Crystal record: Mg2Zn2SeTe3 (P3m1)

Mg2Zn2SeTe3 was modelled from Pb2Cd2SeTe3 (P3m1; itself made from CdTe by substitution) by replacing Cd by Zn, then replacing Pb by Mg.

How was it computed?
r2SCAN: meta-GGA DFT (VASP), gave the structure
HSE06: hybrid DFT (VASP), at the r2SCAN geometry
PBEsol: plane-wave DFT (GPAW), relaxed for itself

Computing times, on virtual CPUs of a shared Intel Xeon server
Method | k-points | One run
r2SCAN (VASP) | 6×6×2 | not given
r2SCAN (GPAW) | 6×6×2 | 6.9 min on 2 CPUs
PBEsol (GPAW) | 6×6×2 | 2.5 min on 2 CPUs
mTASK (VASP) | 6×6×2 | not given
PBE0 (VASP) | 4×4×1 | not given
HSE06 (VASP) | 4×4×1 | not given
One run is the wall time to compute the 8-atom cell from scratch, at fixed geometry with those k-points, plus any analysis of its bands, orbitals and charges, which differs between methods.

Spin-orbit coupling is left out of the properties listed below, though the crystal holds Te.

Where are the atoms?
The crystal is trigonal, P3m1 (No. 156), with a = 4.352 Å, c = 14.298 Å. Its sites are Se 1b (1/3, 2/3, 0.9364); Zn 1b (1/3, 2/3, 0.2444), 1b (1/3, 2/3, 0.7642); Te 1a (0, 0, 0.1830), 1b (1/3, 2/3, 0.4303), 1a (0, 0, 0.7011); Mg 1a (0, 0, 0.9861), 1a (0, 0, 0.5045).

What does the calculation predict?
Property | Method and value
Band gap (eV) | r2SCAN gives 2.02, HSE06 gives 2.41, PBEsol gives 1.42
Formation energy (eV/atom) | r2SCAN gives −0.884, PBEsol gives −0.679
Volume per atom (Å³) | r2SCAN gives 29.32, PBEsol gives 28.80
Harmonic-mean electron mass (m_e) | r2SCAN gives 0.146
Harmonic-mean hole mass (m_e) | r2SCAN gives 0.37

In r2SCAN the gap is direct; the valence edge is mainly Te p; the conduction edge is mainly Zn s and Te s. PBE0 typically makes a semiconductor's gap 0.5 eV too wide. The hybrid PBE0 in the program VASP disagrees on the band gap, giving 3.05 eV.

What is known of its stability?
At 0 K, the machine-learned potential SevenNet-0+D3(BJ) finds no imaginary vibration in a supercell of 32 atoms.